Relaxed structures: HfTiO4

One point defect at a time was put into HfTiO4: Hf-on-Ti antisite; Ti-on-Hf antisite; Li interstitial. The perfect cell has 24 atoms. Its lattice was held, and the atoms relaxed.

A neutral Hf-on-Ti antisite in HfTiO4 (P-421m), 24-atom cell, relaxed in PBE (Quantum ESPRESSO):
24
Lattice="-4.7625 4.7625 0 -4.7625 -4.7625 0 4.7625 0 6.2144" pbc="T T T"
Hf -4.763 -2.381 0.749
O -1.469 -0.912 0.842
O -3.294 0.912 0.842
O -3.291 -3.853 0.862
O -6.235 -0.909 0.862
Hf -4.763 2.381 0.853
O -3.785 -1.404 2.305
O -0.977 1.404 2.305
Ti -7.144 0 2.353
Ti -2.381 0 2.351
O -5.711 1.433 2.439
O -3.815 3.329 2.439
Ti 0 -2.381 3.848
O -1.441 -0.94 3.808
O -3.322 0.94 3.808
O 1.466 0.915 3.802
O -1.466 3.847 3.802
Hf 0 2.381 3.852
O -0.911 -3.292 5.339
O 0.911 -1.47 5.339
Hf -2.381 0 5.425
Hf 2.381 0 5.432
O -3.835 -1.454 5.459
O -0.927 1.454 5.459

A neutral Ti-on-Hf antisite in HfTiO4 (P-421m), 24-atom cell, relaxed in PBE (Quantum ESPRESSO):
24
Lattice="-4.7625 4.7625 0 -4.7625 -4.7625 0 4.7625 0 6.2144" pbc="T T T"
O -3.291 0.885 0.735
Hf -4.797 -2.381 0.817
O -1.509 -0.901 0.814
Hf -4.759 2.385 0.79
O -3.305 -3.863 0.889
O -6.256 -0.913 0.875
Ti -2.353 -0.153 2.337
O -3.84 -1.431 2.424
Ti -7.109 0.144 2.408
O -5.73 1.416 2.396
O -0.962 1.454 2.445
O -3.837 3.296 2.423
O -1.474 -0.941 3.784
O -3.351 0.946 3.827
Ti 0.194 -2.374 3.882
O 1.49 0.892 3.919
Ti -0.203 2.479 3.88
O -1.471 3.839 3.906
O -0.973 -3.335 5.406
O -3.883 -1.466 5.373
O 0.906 -1.473 5.373
Hf -2.391 -0.04 5.432
Ti 2.36 0.177 5.425
O -0.948 1.477 5.371

A neutral Li interstitial in HfTiO4 (P-421m), 24-atom cell, relaxed in PBE (Quantum ESPRESSO):
{"group": "I-4", "cell": {"a": 6.735, "c": 12.429}, "sites": [["Hf", "8g", 0.2436, 0.256, 0.5645], ["Li", "2d", 0, 0.5, 0.75], ["O", "8g", 0.0509, 0.2508, 0.6955], ["O", "8g", 0.052, 0.2536, 0.1916], ["O", "8g", 0.0537, 0.2507, 0.433], ["O", "8g", 0.0629, 0.2501, 0.9314], ["Ti", "8g", 0.2364, 0.7381, 0.188]]}
